OsF2I2 (Cmmm)

This crystal was derived from OsCl2I2 (Cmmm; itself made from OsCl4 by substitution) by replacing Cl by F. Relaxed with PBE+D3(BJ) (GPAW) in place of PBE+D3(BJ) (VASP), this cell has proportions that differ by 8%, so its geometry is uncertain.

How was it computed?
The geometry is from PBE+D3(BJ) (VASP, 520 eV cutoff) under symmetry constraints. Single-point runs followed with LDA (GPAW).

Computing times, on virtual CPUs of a shared server
Method | k-points | One run
PBE+D3(BJ) (VASP) | 6×6×9 | not given
LDA (GPAW) | 6×6×9 | 3 min on 2 CPUs
One run is the wall time to compute the 5-atom cell from scratch, at fixed geometry with those k-points, plus any analysis of its bands, orbitals and charges, which differs between methods.

The density of states is a broadened average over interpolated bands, and can be 20% or more from the value at the Fermi level itself. PBE+D3(BJ) often misses the gap of magnetic compounds like this one. The formation energy's elemental references include the I2 molecule. The spins were started parallel, and another order may lie lower.

Where are the atoms?
{"space_group": "Cmmm (No. 65)", "abc_angstrom": [7.254, 7.494, 3.948], "angles": [90, 90, 90], "sites": [["F", "4g", 0.2709, 0, 0], ["I", "4j", 0, 0.2377, 0.5], ["Os", "2a", 0, 0, 0]]}

What does the calculation predict?
Property | PBE+D3(BJ) | LDA
Formation energy (eV/atom) | −0.934 | n/a
Spin moment per atom (μB) | 0.19 | 0.00
Volume per atom (Å³) | 21.46 | n/a
Density of states at E_F (states/eV per atom) | 0.74 | 0.69

It has no band gap in PBE+D3(BJ), and the states at the Fermi level are mainly Os d. In GPAW, PBE+D3(BJ) converged to another spin state.